Relaxed structures from a DFT study of interstitial W in LiNbO3 (R3c)

They can include metastable forms and reference structures, such as a clean host or a free molecule. Learned potentials proposed many of the starting structures, and made any amorphous part.

A periodic cell (Li16Nb16O48W, charge +1, net moment 1 μB), relaxed in HSE06:
81
Lattice="-5.1376 -8.8986 0 -10.2753 0 0 -5.1376 -2.9662 -9.2559" pbc="T T T"
Nb -17.812 -10.343 -8.631
Nb -12.933 -10.272 -8.618
Nb -15.433 -5.985 -8.576
Nb -10.276 -5.913 -8.427
O -14.711 -4.4 -7.775
O -9.322 -10.511 -7.728
O -17.328 -8.824 -7.66
O -6.759 -6.145 -7.668
O -6.766 -2.812 -7.716
O -14.491 -10.6 -7.647
O -12.232 -8.851 -7.645
O -14.405 -7.238 -7.65
O -9.277 -7.246 -7.606
O -11.917 -6.12 -7.586
O -9.608 -4.407 -7.585
O -11.82 -2.765 -7.64
Li -10.266 -8.86 -6.988
Li -7.699 -4.477 -6.994
Li -12.799 -4.418 -7.021
Li -15.425 -8.897 -6.912
Nb -5.138 -2.905 -6.695
Nb -12.873 -7.401 -6.214
Nb -7.714 -7.439 -6.205
Nb -10.222 -2.952 -6.192
O -6.002 -4.462 -5.462
O -8.317 -5.902 -5.35
O -13.751 -3.116 -5.388
O -10.994 -10.362 -5.329
O -16.018 -10.342 -5.322
O -13.861 -8.701 -5.326
O -8.72 -8.746 -5.338
O -16.349 -7.667 -5.325
O -11.213 -7.629 -5.326
O -13.503 -5.888 -5.321
O -11.263 -4.261 -5.324
O -8.591 -3.168 -5.311
Li -17.925 -10.326 -4.707
Li -12.916 -10.325 -4.651
Li -15.385 -6.094 -4.652
Li -10.241 -5.866 -4.683
W -5.204 -3.073 -4.191
Nb -7.486 -4.474 -4.029
Nb -12.881 -4.347 -4.018
Nb -15.428 -8.893 -3.878
Nb -10.344 -8.846 -3.94
O -4.262 -1.489 -3.101
O -11.922 -9.05 -3.009
O -6.81 -9.134 -3.039
O -14.791 -7.373 -3.01
O -9.635 -7.407 -3.025
O -6.702 -5.804 -3.006
O -11.834 -5.712 -3.021
O -9.287 -4.668 -2.955
O -4.342 -4.587 -3.007
O -12.234 -2.921 -3.035
O -6.897 -2.797 -3.005
O -9.263 -1.301 -3.017
Li -10.225 -2.94 -2.37
Li -7.718 -7.414 -2.324
Li -12.842 -7.344 -2.323
Nb -10.279 -5.781 -1.795
Li -5.192 -2.94 -1.749
Nb -5.155 -5.917 -1.551
Nb -7.698 -1.466 -1.575
Nb -2.587 -1.487 -1.592
O -8.389 -8.87 -0.765
O -8.705 -2.793 -0.75
O -13.468 -8.832 -0.728
O -6.162 -7.251 -0.715
O -11.295 -7.201 -0.719
O -8.663 -6.169 -0.699
O -13.782 -6.1 -0.738
O -10.912 -4.362 -0.719
O -3.603 -2.782 -0.668
O -11.243 -1.682 -0.727
O -5.789 -4.401 -0.636
O -6.086 -1.68 -0.613
Li -15.404 -8.882 -0.308
Li -7.719 -4.429 -0.061
Li -10.271 -8.867 -0.04
Li -2.585 -4.429 -0.017

A periodic cell (Li16Nb16O48W), relaxed in HSE06:
81
Lattice="-5.1376 -8.8986 0 -10.2753 0 0 -5.1376 -2.9662 -9.2559" pbc="T T T"
Nb -17.821 -10.356 -8.629
Nb -12.95 -10.25 -8.63
Nb -15.461 -6.071 -8.617
Nb -10.276 -5.934 -8.421
O -9.345 -10.544 -7.774
O -14.722 -4.447 -7.762
O -6.777 -6.184 -7.66
O -6.779 -2.83 -7.741
O -14.495 -10.606 -7.646
O -17.346 -8.847 -7.642
O -12.237 -8.847 -7.641
O -14.407 -7.256 -7.642
O -9.302 -7.268 -7.577
O -11.925 -6.119 -7.584
O -9.611 -4.423 -7.576
O -11.818 -2.779 -7.642
Li -10.293 -8.898 -7
Li -7.708 -4.498 -7.006
Li -12.821 -4.428 -7.007
Li -15.413 -8.903 -6.909
Nb -5.155 -2.961 -6.732
Nb -7.72 -7.452 -6.193
Nb -12.866 -7.383 -6.188
Nb -10.238 -2.963 -6.19
O -11.052 -10.358 -5.421
O -5.988 -4.449 -5.436
O -13.738 -3.005 -5.431
O -16.005 -10.339 -5.316
O -8.726 -8.777 -5.323
O -13.871 -8.696 -5.315
O -16.364 -7.673 -5.309
O -11.236 -7.622 -5.324
O -13.519 -5.853 -5.323
O -8.315 -5.906 -5.347
O -11.277 -4.25 -5.335
O -8.586 -3.175 -5.311
Li -17.881 -10.309 -4.672
Li -12.948 -10.325 -4.668
Li -15.395 -6.074 -4.656
Li -10.268 -5.921 -4.712
W -5.143 -2.993 -4.189
Nb -10.371 -9.047 -4.006
Nb -7.483 -4.448 -4.032
Nb -12.955 -4.27 -4.022
Nb -15.414 -8.901 -3.865
O -11.944 -9.103 -3.034
O -6.791 -9.128 -3.016
O -14.782 -7.369 -3.006
O -9.687 -7.433 -3.002
O -6.705 -5.796 -3.02
O -11.869 -5.693 -2.995
O -9.267 -4.678 -2.988
O -4.401 -4.569 -2.985
O -12.199 -2.907 -3.027
O -6.872 -2.825 -2.974
O -4.16 -1.519 -2.993
O -9.262 -1.323 -3.011
Li -7.76 -7.427 -2.355
Li -10.237 -2.997 -2.357
Li -12.837 -7.366 -2.344
Nb -10.287 -5.904 -1.913
Li -5.154 -2.969 -1.748
Nb -5.157 -5.917 -1.558
Nb -7.688 -1.485 -1.565
Nb -2.583 -1.5 -1.56
O -8.382 -8.886 -0.74
O -13.469 -8.847 -0.733
O -6.162 -7.253 -0.721
O -11.311 -7.215 -0.711
O -8.654 -6.187 -0.707
O -13.789 -6.106 -0.735
O -10.87 -4.394 -0.718
O -8.676 -2.812 -0.74
O -11.209 -1.706 -0.723
O -5.793 -4.412 -0.611
O -3.573 -2.809 -0.619
O -6.069 -1.683 -0.606
Li -15.406 -8.894 -0.299
Li -10.271 -8.864 -0.038
Li -12.818 -4.466 -0.04
Li -7.735 -4.452 -0.042

A periodic cell (Li16Nb16O48W, charge +3, net moment 1 μB), relaxed in HSE06:
81
Lattice="-5.1376 -8.8986 0 -10.2753 0 0 -5.1376 -2.9662 -9.2559" pbc="T T T"
Nb -17.964 -10.329 -8.766
Nb -10.412 -5.78 -8.658
Nb -12.915 -10.492 -8.635
Nb -15.402 -5.927 -8.532
O -12.149 -8.891 -7.808
O -14.525 -10.596 -7.695
O -17.451 -8.854 -7.659
O -11.964 -6.141 -7.716
O -6.82 -6.134 -7.651
O -9.729 -4.364 -7.67
O -6.728 -2.795 -7.685
O -9.45 -10.353 -7.592
O -9.456 -7.287 -7.609
O -14.459 -7.2 -7.613
O -14.802 -4.341 -7.647
O -11.994 -2.678 -7.625
Li -15.425 -8.903 -7.019
Li -7.778 -4.411 -6.99
Li -12.852 -4.479 -6.928
W -10.407 -8.732 -6.703
Li -17.996 -10.332 -6.265
Nb -12.793 -7.515 -6.323
Nb -7.648 -7.312 -6.269
Nb -5.147 -3.016 -6.275
Nb -10.297 -2.936 -6.226
O -16.17 -10.304 -5.386
O -10.986 -10.234 -5.442
O -13.818 -8.751 -5.376
O -8.733 -8.763 -5.387
O -16.363 -7.602 -5.351
O -8.366 -5.867 -5.356
O -13.401 -5.835 -5.355
O -13.796 -3.033 -5.36
O -11.291 -4.222 -5.343
O -6.156 -4.22 -5.323
O -8.681 -3.156 -5.34
O -11.076 -7.578 -5.222
Li -12.867 -10.372 -4.672
Li -15.33 -5.929 -4.665
Li -10.278 -5.836 -4.636
Li -2.573 -1.55 -4.198
Nb -12.882 -4.539 -3.963
Nb -15.443 -8.879 -3.94
Nb -7.725 -4.424 -3.915
Nb -10.25 -8.864 -3.739
O -14.815 -7.374 -3.076
O -4.25 -4.677 -3.09
O -11.916 -9.075 -2.985
O -6.767 -9.145 -3.028
O -11.838 -5.748 -3.018
O -6.75 -5.741 -3.047
O -9.382 -4.658 -3.028
O -12.261 -2.934 -2.985
O -7.112 -2.903 -3.03
O -4.151 -1.353 -2.971
O -9.28 -1.311 -3.047
O -9.579 -7.391 -2.903
Li -12.889 -7.366 -2.507
Li -10.347 -2.951 -2.417
Li -5.179 -3.014 -2.433
Li -7.65 -7.455 -2.345
Nb -5.207 -5.903 -1.638
Nb -10.253 -5.836 -1.604
Nb -2.557 -1.589 -1.56
Nb -7.823 -1.471 -1.643
O -6.183 -7.238 -0.785
O -13.812 -6.111 -0.776
O -5.796 -4.372 -0.767
O -13.565 -8.852 -0.719
O -8.355 -8.876 -0.733
O -11.314 -7.212 -0.716
O -8.687 -6.102 -0.679
O -10.928 -4.375 -0.671
O -8.734 -2.781 -0.692
O -11.209 -1.69 -0.684
O -6.122 -1.654 -0.724
O -3.576 -2.822 -0.619
Li -5.223 -8.877 -0.085
Li -7.692 -4.461 -0.061
Li -2.602 -4.456 -0.06
Li -10.294 -8.843 -0.048

A periodic cell (Li16Nb16O48W, charge +6), relaxed in DD-RSH-CAM:
81
Lattice="-5.1376 -8.8986 0 -10.2753 0 0 -5.1376 -2.9662 -9.2559" pbc="T T T"
Li -7.652 -7.402 -9.132
Li -10.275 -2.919 -8.826
Nb -17.953 -10.382 -8.506
Nb -15.332 -5.949 -8.527
Nb -10.204 -5.874 -8.524
Nb -12.788 -10.373 -8.389
O -9.271 -10.622 -7.655
O -17.323 -8.853 -7.681
O -9.2 -7.166 -7.673
O -6.681 -6.164 -7.661
O -14.426 -10.584 -7.588
O -12.133 -8.859 -7.628
O -14.322 -7.212 -7.648
O -11.855 -6.144 -7.644
O -14.719 -4.4 -7.634
O -9.633 -4.372 -7.622
O -11.762 -2.753 -7.571
O -6.658 -2.814 -7.65
Li -10.136 -8.869 -7.197
Li -15.389 -8.828 -7.068
Li -7.701 -4.496 -7.06
Li -12.766 -4.43 -7.056
Nb -12.706 -7.315 -6.281
Nb -5.065 -3.12 -6.281
Nb -7.628 -7.382 -6.24
Nb -10.324 -2.905 -6.162
O -10.906 -10.396 -5.377
O -8.671 -8.711 -5.389
O -16.293 -7.648 -5.35
O -8.252 -5.88 -5.356
O -13.759 -8.68 -5.329
O -11.143 -7.601 -5.317
O -13.376 -5.876 -5.316
O -6.075 -4.288 -5.296
O -11.242 -4.245 -5.275
O -13.757 -3.212 -5.305
O -8.613 -3.154 -5.29
O -16.006 -10.336 -5.226
Li -10.188 -5.91 -4.764
Li -17.945 -10.365 -4.74
Li -15.352 -5.945 -4.741
Li -12.818 -10.378 -4.639
Nb -10.265 -9.109 -4.235
Nb -15.14 -8.801 -4.055
Nb -12.799 -4.444 -3.971
Nb -7.785 -4.301 -4.034
O -11.703 -9.092 -3.014
O -6.806 -8.829 -2.962
O -9.307 -7.422 -2.95
O -14.74 -7.336 -3.031
O -6.812 -5.956 -2.984
O -11.765 -5.734 -2.999
O -9.274 -4.704 -3.023
O -4.165 -4.689 -3.026
O -7.056 -2.955 -3.019
O -12.196 -2.885 -3.039
O -9.17 -1.212 -3.029
O -4.081 -1.228 -3.038
Li -12.76 -7.495 -2.381
Li -10.148 -2.876 -2.368
Li -5.15 -2.936 -2.397
W -7.635 -7.394 -2.224
Li -10.256 -8.98 -1.678
Nb -10.373 -5.856 -1.625
Nb -4.931 -5.814 -1.61
Nb -2.485 -1.637 -1.638
Nb -7.661 -1.462 -1.579
O -8.261 -8.764 -0.85
O -6.201 -7.215 -0.835
O -8.522 -6.246 -0.834
O -13.368 -8.825 -0.719
O -11.119 -7.297 -0.743
O -13.706 -6.132 -0.672
O -10.845 -4.42 -0.655
O -5.685 -4.403 -0.728
O -3.514 -2.761 -0.682
O -8.665 -2.747 -0.712
O -11.173 -1.705 -0.736
O -5.98 -1.619 -0.727
Li -15.343 -8.906 -0.118
Li -7.622 -4.419 -0.112

A periodic cell (Li16Nb16O48W, charge +5, net moment 1 μB), relaxed in DD-RSH-CAM:
81
Lattice="-5.1376 -8.8986 0 -10.2753 0 0 -5.1376 -2.9662 -9.2559" pbc="T T T"
W -15.389 -3.034 -9.163
Nb -17.837 -10.345 -8.571
Nb -12.948 -10.309 -8.597
Li -10.245 -8.905 -8.611
Nb -15.471 -6.136 -8.56
Nb -10.298 -5.98 -8.52
O -9.395 -10.633 -7.791
O -14.853 -4.407 -7.771
O -6.575 -2.828 -7.8
O -12.126 -8.942 -7.663
O -9.336 -7.362 -7.665
O -11.925 -6.251 -7.668
O -6.792 -6.212 -7.669
O -11.839 -2.803 -7.68
O -14.435 -10.658 -7.616
O -17.354 -8.896 -7.625
O -14.427 -7.291 -7.638
O -9.691 -4.478 -7.644
Li -12.844 -4.502 -7.057
Li -7.72 -4.501 -7.058
Li -15.402 -8.943 -6.843
Li -10.346 -8.871 -6.509
Nb -7.745 -7.488 -6.208
Nb -12.859 -7.433 -6.196
Nb -10.268 -3.014 -6.223
Nb -5.152 -2.992 -6.108
O -16.025 -10.406 -5.353
O -13.882 -8.745 -5.381
O -16.408 -7.712 -5.35
O -13.466 -5.929 -5.352
O -10.922 -10.38 -5.286
O -8.767 -8.736 -5.309
O -11.252 -7.707 -5.256
O -8.35 -5.932 -5.336
O -11.296 -4.318 -5.333
O -6.137 -4.314 -5.336
O -8.657 -3.26 -5.34
O -13.784 -3.201 -5.34
Li -12.922 -10.412 -4.77
Li -15.408 -6.027 -4.846
Li -17.986 -10.365 -4.684
Li -10.299 -6.006 -4.722
Nb -7.767 -4.583 -3.977
Nb -12.74 -4.444 -3.961
Nb -15.434 -8.977 -3.927
Nb -10.348 -8.901 -3.828
O -14.798 -7.43 -3.07
O -4.192 -4.691 -3.061
O -9.258 -1.348 -3.05
O -6.77 -9.196 -3.044
O -9.671 -7.409 -2.97
O -11.831 -5.768 -3.009
O -6.733 -5.813 -3.034
O -9.339 -4.737 -3.008
O -12.227 -2.983 -2.997
O -7.085 -3.014 -3.021
O -4.149 -1.333 -2.991
O -11.921 -9.147 -2.915
Li -7.694 -7.492 -2.416
Li -12.868 -7.442 -2.426
Li -10.288 -2.979 -2.393
Li -5.112 -3.004 -2.339
Nb -5.047 -5.88 -1.87
Nb -10.295 -5.957 -1.656
Nb -7.677 -1.749 -1.736
Nb -2.705 -1.486 -1.65
O -8.343 -8.893 -0.709
O -6.04 -7.4 -0.669
O -11.334 -7.262 -0.731
O -13.852 -6.233 -0.721
O -8.659 -6.195 -0.691
O -5.726 -4.582 -0.693
O -10.92 -4.433 -0.725
O -8.766 -2.836 -0.736
O -3.596 -2.804 -0.712
O -6.139 -1.82 -0.703
O -11.191 -1.578 -0.7
O -13.723 -8.971 -0.644
Li -2.638 -4.454 -0.11
Li -5.178 -0.121 -0.051
Li -7.657 -4.445 -0.044

A periodic cell (Li16Nb16O48W, charge +4), relaxed in DD-RSH-CAM:
81
Lattice="-5.1376 -8.8986 0 -10.2753 0 0 -5.1376 -2.9662 -9.2559" pbc="T T T"
Nb -17.909 -10.361 -8.572
Nb -12.893 -10.33 -8.571
Nb -15.431 -6.001 -8.571
Nb -10.274 -5.931 -8.445
O -9.35 -10.529 -7.716
O -14.715 -4.438 -7.715
O -6.761 -2.838 -7.712
O -14.491 -10.628 -7.65
O -12.237 -8.915 -7.628
O -17.364 -8.835 -7.648
O -14.385 -7.241 -7.648
O -9.246 -7.215 -7.606
O -11.901 -6.192 -7.611
O -6.716 -6.144 -7.631
O -9.681 -4.401 -7.606
O -11.876 -2.745 -7.629
Li -10.284 -8.822 -7.015
Li -12.769 -4.478 -7.021
Li -7.765 -4.499 -7.012
Li -15.412 -8.901 -6.928
Nb -5.136 -2.964 -6.691
Nb -7.685 -7.485 -6.234
Nb -12.919 -7.4 -6.234
Nb -10.229 -2.909 -6.233
O -10.924 -10.376 -5.299
O -16.012 -10.335 -5.332
O -13.876 -8.699 -5.333
O -8.716 -8.698 -5.313
O -16.364 -7.666 -5.324
O -11.217 -7.66 -5.326
O -13.454 -5.908 -5.309
O -8.31 -5.879 -5.333
O -11.306 -4.261 -5.334
O -6.106 -4.275 -5.296
O -13.8 -3.152 -5.298
O -8.666 -3.197 -5.307
Li -10.276 -5.931 -4.795
Li -17.893 -10.302 -4.656
Li -12.956 -10.342 -4.656
Li -15.392 -6.047 -4.652
W -5.139 -2.969 -4.25
Nb -10.36 -8.737 -3.954
Nb -7.806 -4.605 -3.953
Nb -12.663 -4.456 -3.956
Nb -15.413 -8.898 -3.894
O -4.284 -4.428 -3.175
O -6.831 -2.98 -3.173
O -4.303 -1.497 -3.174
O -6.78 -9.186 -3.043
O -11.891 -9.105 -3.007
O -9.638 -7.366 -2.989
O -14.838 -7.34 -3.04
O -11.836 -5.77 -2.99
O -6.731 -5.749 -3.002
O -9.359 -4.667 -2.993
O -12.21 -2.957 -3.003
O -9.215 -1.28 -3.039
Li -7.688 -7.488 -2.334
Li -12.916 -7.395 -2.335
Li -10.225 -2.915 -2.329
Li -5.147 -2.969 -1.777
Nb -10.277 -5.932 -1.571
Nb -5.173 -5.944 -1.572
Nb -2.547 -1.505 -1.574
Nb -7.702 -1.447 -1.573
O -8.337 -8.871 -0.78
O -13.793 -6.149 -0.774
O -8.707 -2.784 -0.781
O -13.456 -8.86 -0.71
O -11.283 -7.227 -0.685
O -6.155 -7.225 -0.712
O -8.658 -6.16 -0.679
O -10.892 -4.418 -0.685
O -5.733 -4.414 -0.674
O -3.597 -2.761 -0.678
O -11.226 -1.722 -0.711
O -6.096 -1.732 -0.669
Li -15.415 -8.901 -0.376
Li -7.672 -4.397 -0.05
Li -2.628 -4.442 -0.055
Li -5.113 -0.052 -0.049

A periodic cell (Li16Nb16O48W, charge +3, net moment 3 μB), relaxed in DD-RSH-CAM:
81
Lattice="-5.1376 -8.8986 0 -10.2753 0 0 -5.1376 -2.9662 -9.2559" pbc="T T T"
Nb -17.897 -10.335 -8.794
Nb -12.887 -10.414 -8.564
Nb -15.412 -5.909 -8.57
Nb -10.373 -5.87 -8.574
O -17.43 -8.894 -7.669
O -12.194 -8.861 -7.66
O -14.426 -7.223 -7.652
O -9.368 -7.242 -7.655
O -6.787 -6.182 -7.668
O -11.96 -6.149 -7.681
O -9.734 -4.383 -7.665
O -6.698 -2.76 -7.678
O -14.477 -10.595 -7.649
O -9.307 -10.539 -7.64
O -14.813 -4.417 -7.625
O -11.903 -2.682 -7.643
Li -15.441 -8.911 -7.006
Li -12.827 -4.412 -6.991
Li -7.754 -4.409 -6.989
W -10.291 -8.905 -6.775
Li -17.939 -10.388 -6.29
Nb -7.653 -7.327 -6.278
Nb -5.14 -3.01 -6.269
Nb -12.972 -7.362 -6.246
Nb -10.308 -2.96 -6.229
O -16.148 -10.334 -5.37
O -10.958 -10.306 -5.383
O -8.697 -8.811 -5.419
O -13.893 -8.686 -5.354
O -11.218 -7.622 -5.395
O -8.345 -5.899 -5.355
O -11.341 -4.232 -5.358
O -13.793 -3.067 -5.353
O -16.39 -7.626 -5.345
O -13.498 -5.865 -5.342
O -6.168 -4.235 -5.345
O -8.699 -3.19 -5.338
Li -12.907 -10.363 -4.681
Li -10.305 -5.891 -4.696
Li -5.149 -5.91 -4.589
Li -2.627 -1.468 -4.195
Nb -15.461 -8.887 -3.907
Nb -12.859 -4.419 -3.899
Nb -7.709 -4.415 -3.931
Nb -10.307 -8.878 -3.819
O -14.85 -7.37 -3.053
O -4.218 -4.661 -3.064
O -11.934 -9.089 -3.011
O -6.793 -9.134 -3.003
O -9.658 -7.366 -3.031
O -11.857 -5.707 -3.044
O -6.721 -5.709 -3.04
O -9.356 -4.671 -3.038
O -12.272 -2.899 -2.981
O -7.13 -2.907 -3.036
O -9.294 -1.282 -3.049
O -4.166 -1.277 -2.974
Li -12.9 -7.35 -2.521
Li -7.698 -7.416 -2.362
Li -5.173 -2.978 -2.365
Li -10.308 -2.929 -2.401
Nb -5.197 -5.903 -1.62
Nb -10.231 -5.838 -1.643
Nb -7.765 -1.477 -1.618
Nb -2.587 -1.489 -1.52
O -11.281 -7.224 -0.768
O -13.809 -6.138 -0.764
O -13.521 -8.863 -0.724
O -8.347 -8.839 -0.688
O -6.178 -7.193 -0.729
O -8.684 -6.131 -0.7
O -10.911 -4.398 -0.709
O -5.774 -4.382 -0.737
O -8.76 -2.768 -0.713
O -3.596 -2.758 -0.66
O -11.236 -1.691 -0.654
O -6.139 -1.698 -0.718
Li -5.175 -8.837 -0.061
Li -7.705 -4.433 -0.055
Li -2.608 -4.428 -0.075
Li -10.273 -8.894 -0.036

A periodic cell (Li16Nb16O48W, charge +2), relaxed in DD-RSH-CAM:
81
Lattice="-5.1376 -8.8986 0 -10.2753 0 0 -5.1376 -2.9662 -9.2559" pbc="T T T"
W -7.739 -7.21 -8.97
Nb -10.069 -5.923 -8.653
Nb -17.955 -10.41 -8.586
Nb -12.832 -10.37 -8.562
Li -10.292 -8.91 -8.564
Nb -15.528 -6.025 -8.647
O -17.276 -8.743 -7.763
O -14.44 -10.607 -7.686
O -9.31 -10.479 -7.678
O -12.115 -8.865 -7.707
O -14.476 -7.209 -7.701
O -11.852 -6.233 -7.659
O -14.898 -4.363 -7.655
O -9.578 -4.426 -7.677
O -9.259 -7.431 -7.557
O -11.813 -2.724 -7.644
O -6.698 -2.723 -7.65
O -6.95 -6.068 -7.542
Li -12.869 -4.503 -7.054
Li -15.355 -8.875 -6.996
Li -7.688 -4.349 -6.927
Li -10.211 -8.954 -6.489
Nb -12.715 -7.3 -6.346
Nb -10.249 -2.96 -6.256
Nb -5.095 -3.048 -6.287
Nb -7.731 -7.413 -6.046
O -15.961 -10.342 -5.37
O -13.843 -8.7 -5.385
O -13.41 -5.872 -5.409
O -11.234 -4.25 -5.383
O -13.753 -3.192 -5.397
O -10.825 -10.334 -5.297
O -11.211 -7.676 -5.323
O -16.331 -7.602 -5.316
O -6.146 -4.235 -5.329
O -8.604 -3.199 -5.34
O -8.665 -8.765 -5.222
O -8.366 -5.93 -5.198
Li -15.348 -5.881 -4.863
Li -12.758 -10.348 -4.777
Li -12.759 -1.524 -4.742
Li -10.306 -5.973 -4.643
Nb -15.195 -8.872 -4.03
Nb -12.779 -4.412 -3.969
Nb -10.3 -8.976 -3.864
Nb -7.73 -4.351 -3.919
O -6.693 -9.089 -3.079
O -11.806 -5.723 -3.095
O -4.152 -4.644 -3.09
O -12.18 -2.879 -3.127
O -11.9 -9.121 -2.984
O -14.685 -7.359 -3.027
O -9.677 -7.365 -3.019
O -6.665 -5.715 -3.014
O -9.296 -4.624 -3.002
O -7.072 -2.91 -2.97
O -9.227 -1.269 -3.03
O -4.131 -1.294 -2.93
Li -12.747 -7.408 -2.406
Li -7.72 -7.353 -2.402
Li -5.073 -2.957 -2.393
Li -10.269 -2.948 -2.387
Nb -5.161 -5.896 -1.832
Nb -2.395 -1.28 -1.791
Nb -10.241 -5.988 -1.667
Nb -7.678 -1.49 -1.551
O -8.228 -8.785 -0.774
O -11.032 -4.395 -0.845
O -3.369 -2.822 -0.811
O -11.18 -1.671 -0.768
O -13.426 -8.785 -0.686
O -11.279 -7.213 -0.749
O -6.002 -7.123 -0.697
O -8.654 -6.115 -0.732
O -5.636 -4.424 -0.729
O -8.716 -2.727 -0.672
O -6.067 -1.711 -0.685
O -13.726 -5.901 -0.592
Li -10.205 -8.891 -0.07
Li -7.66 -4.375 -0.038
Li -10.24 -0.035 -0.012

A periodic cell (Li16Nb16O48W, charge +1, net moment 1 μB), relaxed in DD-RSH-CAM:
81
Lattice="-5.1376 -8.8986 0 -10.2753 0 0 -5.1376 -2.9662 -9.2559" pbc="T T T"
Nb -17.825 -10.339 -8.627
Nb -12.902 -10.318 -8.587
Nb -15.429 -5.979 -8.564
Nb -10.272 -5.916 -8.433
O -14.743 -4.409 -7.778
O -14.481 -10.61 -7.651
O -9.289 -10.522 -7.694
O -12.239 -8.874 -7.657
O -17.345 -8.828 -7.659
O -6.752 -6.162 -7.678
O -6.774 -2.81 -7.716
O -14.391 -7.219 -7.648
O -9.267 -7.234 -7.619
O -11.904 -6.145 -7.6
O -9.633 -4.413 -7.587
O -11.812 -2.748 -7.639
Li -10.243 -8.858 -6.984
Li -7.702 -4.502 -7.003
Li -12.814 -4.427 -7.027
Li -15.431 -8.881 -6.909
Nb -5.136 -2.904 -6.648
Nb -12.872 -7.411 -6.217
Nb -7.712 -7.445 -6.209
Nb -10.232 -2.936 -6.21
O -6.003 -4.469 -5.453
O -8.301 -5.905 -5.369
O -16.013 -10.348 -5.326
O -11.007 -10.326 -5.328
O -13.874 -8.699 -5.333
O -8.726 -8.725 -5.336
O -16.355 -7.678 -5.333
O -11.217 -7.639 -5.34
O -13.457 -5.919 -5.317
O -11.274 -4.248 -5.322
O -13.803 -3.205 -5.329
O -8.616 -3.176 -5.326
Li -17.955 -10.34 -4.711
Li -15.37 -6.076 -4.699
Li -10.206 -5.874 -4.687
Li -12.929 -10.32 -4.644
W -5.279 -3.053 -4.192
Nb -7.511 -4.463 -4.043
Nb -12.787 -4.413 -3.968
Nb -15.429 -8.886 -3.885
Nb -10.364 -8.845 -3.938
O -4.286 -4.573 -3.087
O -4.269 -1.469 -3.108
O -6.803 -9.154 -3.045
O -11.92 -9.038 -2.992
O -14.823 -7.36 -3.028
O -9.658 -7.403 -3.024
O -6.702 -5.758 -2.991
O -11.847 -5.713 -3.026
O -9.318 -4.681 -2.957
O -12.236 -2.94 -3.021
O -6.95 -2.758 -3.002
O -9.268 -1.271 -3.012
Li -12.842 -7.364 -2.29
Li -7.715 -7.409 -2.344
Li -10.202 -2.94 -2.345
Nb -10.201 -5.797 -1.727
Li -5.187 -2.894 -1.746
Nb -5.162 -5.908 -1.579
Nb -7.705 -1.464 -1.571
Nb -2.581 -1.484 -1.6
O -8.356 -8.864 -0.766
O -13.801 -6.111 -0.754
O -8.721 -2.776 -0.754
O -13.461 -8.826 -0.725
O -11.31 -7.183 -0.719
O -6.15 -7.219 -0.715
O -8.656 -6.175 -0.705
O -10.887 -4.385 -0.707
O -5.758 -4.385 -0.668
O -3.611 -2.75 -0.674
O -11.257 -1.704 -0.735
O -6.106 -1.685 -0.609
Li -15.394 -8.884 -0.278
Li -10.273 -8.862 -0.062
Li -7.696 -4.415 -0.056
Li -2.585 -4.429 -0.013

A periodic cell (Li16Nb16O48W), relaxed in DD-RSH-CAM:
81
Lattice="-5.1376 -8.8986 0 -10.2753 0 0 -5.1376 -2.9662 -9.2559" pbc="T T T"
Nb -17.826 -10.359 -8.63
Nb -12.951 -10.251 -8.634
Nb -15.459 -6.065 -8.617
Nb -10.277 -5.934 -8.419
O -9.346 -10.574 -7.757
O -14.75 -4.43 -7.752
O -6.762 -6.197 -7.665
O -6.76 -2.816 -7.716
O -14.479 -10.621 -7.646
O -17.368 -8.853 -7.644
O -12.258 -8.849 -7.644
O -9.299 -7.25 -7.575
O -14.4 -7.232 -7.641
O -11.91 -6.128 -7.577
O -9.626 -4.432 -7.571
O -11.809 -2.759 -7.643
Li -10.292 -8.892 -7.011
Li -7.711 -4.505 -7.018
Li -12.818 -4.426 -7.02
Li -15.413 -8.903 -6.904
Nb -5.161 -2.96 -6.716
Nb -7.721 -7.45 -6.195
Nb -12.862 -7.38 -6.19
Nb -10.234 -2.968 -6.191
O -11.02 -10.346 -5.398
O -8.29 -5.914 -5.352
O -5.976 -4.464 -5.428
O -13.75 -3.016 -5.423
O -15.983 -10.345 -5.317
O -8.726 -8.751 -5.318
O -13.872 -8.677 -5.315
O -16.373 -7.692 -5.313
O -11.246 -7.636 -5.323
O -13.497 -5.861 -5.319
O -11.284 -4.225 -5.334
O -8.595 -3.19 -5.309
Li -17.877 -10.303 -4.692
Li -12.948 -10.322 -4.682
Li -15.389 -6.09 -4.671
Li -10.265 -5.916 -4.727
W -5.148 -3.01 -4.172
Nb -10.372 -9.048 -3.999
Nb -7.458 -4.445 -4.04
Nb -12.974 -4.256 -4.026
Nb -15.414 -8.904 -3.869
O -11.927 -9.102 -3.026
O -6.775 -9.146 -3.018
O -14.807 -7.381 -3.006
O -9.705 -7.422 -3.002
O -6.712 -5.783 -3.011
O -11.857 -5.686 -2.981
O -9.276 -4.695 -2.978
O -4.399 -4.6 -2.997
O -12.218 -2.916 -3.02
O -6.885 -2.82 -2.982
O -4.158 -1.494 -3.012
O -9.253 -1.302 -3.014
Li -7.766 -7.428 -2.356
Li -10.233 -2.993 -2.354
Li -12.841 -7.361 -2.336
Nb -10.292 -5.891 -1.935
Li -5.156 -2.968 -1.734
Nb -5.162 -5.919 -1.56
Nb -7.687 -1.485 -1.567
Nb -2.58 -1.5 -1.565
O -13.451 -8.859 -0.728
O -8.365 -8.893 -0.741
O -11.331 -7.2 -0.698
O -6.166 -7.237 -0.714
O -8.661 -6.21 -0.694
O -13.807 -6.121 -0.734
O -10.848 -4.386 -0.707
O -8.68 -2.793 -0.74
O -11.228 -1.713 -0.72
O -5.774 -4.408 -0.619
O -3.59 -2.792 -0.633
O -6.076 -1.702 -0.614
Li -15.403 -8.892 -0.303
Li -12.822 -4.464 -0.051
Li -7.732 -4.451 -0.054
Li -10.273 -8.865 -0.049
